Relaxed structures: LiAgIn2Se4

In LiAgIn2Se4, every Se atom was replaced by S or Te. Each began in the structure of LiAgIn2Se4, and the atoms and the lattice relaxed within its symmetry.

LiAgIn2S4 (I-4), held on the lattice of LiAgIn2Se4, relaxed in PBEsol:
{"group": "I-4", "cell": {"a": 6.013, "c": 11.743}, "sites": [["Ag", "2b", 0, 0, 0.5], ["In", "2a", 0, 0, 0], ["In", "2c", 0, 0.5, 0.25], ["Li", "2d", 0, 0.5, 0.75], ["S", "8g", 0.2362, 0.7485, 0.1244]]}
